Crystal record: Sr3Cu2Ge3 (Cmcm)

The starting structure is a calculated one from the Alexandria database (agm003329934).

Method
The geometry is from r2SCAN (our DFT code, 500 eV cutoff) under symmetry constraints. Single-point runs followed with the hybrid HSE06 (our DFT code). Values from PBEsol (our DFT code) and the machine-learned potential PET-OMat-S follow a separate relaxation.

Computing times, on virtual CPUs of a shared AMD EPYC server
Method | k-points | One run
r2SCAN (our DFT code) | 9×9×2 | 2.6 min on 2 CPUs
r2SCAN (VASP) | 9×9×2 | not given
PBEsol (our DFT code) | 9×9×2 | 1.7 min on 2 CPUs
r2SCAN+rVV10 (our DFT code) | 9×9×2 | 2.6 min on 8 CPUs
HSE06 (our DFT code) | 9×9×2 | 69 s on 16 CPUs
HSE12s (our DFT code) | 9×9×2 | 77 s on 16 CPUs
PET-OMat-S | n/a | under 1 s on 1 CPU
One run is the wall time to compute the 16-atom cell from scratch, at fixed geometry with those k-points, plus any analysis of its bands, orbitals and charges, which differs between methods.

HSE06 tends to make a metal's bands too wide and its moments too large, so a GGA is often nearer to measurement. The density of states is a broadened average over interpolated bands, and can be 20% or more from the value at the Fermi level itself.

Properties
Property | r2SCAN | HSE06 | PBEsol | PET-OMat-S
Formation energy (eV/atom) | −0.505 | n/a | −0.460 | −0.453
Volume per atom (Å³) | 24.59 | n/a | 23.81 | 25.07
Bulk modulus (GPa) | n/a | n/a | 48 | 43
Density of states within 0.4 eV of E_F (states/eV per atom) | 0.48 | 0.40 | 0.50 | n/a
Shear modulus (GPa) | n/a | n/a | 26 | 28
Debye temperature from elasticity (K) | n/a | n/a | 254 | 267
Highest phonon at Γ (cm⁻¹) | n/a | n/a | 237 | 227

It has no band gap in r2SCAN. It has none in HSE06 or HSE12s either.

Stability
At 0 K, PBEsol finds no imaginary vibration at the zone centre.

Structure
The crystal is orthorhombic (Cmcm). Its primitive cell in extended XYZ format, in Å:
16
Lattice="2.1321 -5.7621 0 2.1321 5.7621 0 0 0 16.0141" pbc="T T T"
Cu 2.132 -1.6 9.913
Cu 2.132 1.6 6.101
Cu 2.132 1.6 1.906
Cu 2.132 -1.6 14.108
Ge 2.132 3.028 4.004
Ge 2.132 -3.028 12.011
Ge 2.132 -4.897 0.873
Ge 2.132 4.897 15.142
Ge 2.132 4.897 8.88
Ge 2.132 -4.897 7.134
Sr 2.132 -5.123 4.004
Sr 2.132 5.123 12.011
Sr 2.132 -1.733 1.522
Sr 2.132 1.733 14.492
Sr 2.132 1.733 9.529
Sr 2.132 -1.733 6.485